Relaxed structures: Ca2Bi

Films of Ca2Bi were cut with (001) or (100) faces. Each has the bulk's composition, and bare surfaces. The in-plane lattice was held at the bulk's, and all atoms relaxed.

The (001) surface of Ca2Bi (I4/mmm), 8.5 Å film, relaxed in PBE (Quantum ESPRESSO):
6
Lattice="4.8609 0 0 0 4.8609 0 0 0 18.9094" pbc="T T F"
Ca 0 0 6.629
Bi 2.43 2.43 7.048
Ca 2.43 0 9.455
Ca 0 2.43 9.455
Bi 2.43 2.43 11.862
Ca 0 0 12.281

The (100) surface of Ca2Bi (I4/mmm), 12.1 Å film, relaxed in PBE (Quantum ESPRESSO):
30
Lattice="17.0139 0 0 0 4.8609 0 0 0 22.7184" pbc="T T F"
Ca 8.507 0 6.133
Ca 0 0 6.293
Bi 6.265 2.43 6.575
Bi 10.749 2.43 6.575
Ca 3.217 2.43 6.914
Ca 13.797 2.43 6.914
Ca 8.507 2.43 8.845
Bi 2.298 0 8.897
Ca 5.682 0 8.867
Ca 11.332 0 8.867
Bi 14.716 0 8.897
Ca 0 2.43 8.899
Ca 0 0 11.359
Ca 8.507 0 11.359
Ca 3.005 2.43 11.359
Bi 6.19 2.43 11.359
Bi 10.823 2.43 11.359
Ca 14.008 2.43 11.359
Bi 2.298 0 13.822
Bi 14.716 0 13.822
Ca 0 2.43 13.82
Ca 5.682 0 13.852
Ca 11.332 0 13.852
Ca 8.507 2.43 13.873
Ca 3.217 2.43 15.804
Ca 13.797 2.43 15.804
Bi 6.265 2.43 16.144
Bi 10.749 2.43 16.144
Ca 0 0 16.425
Ca 8.507 0 16.586
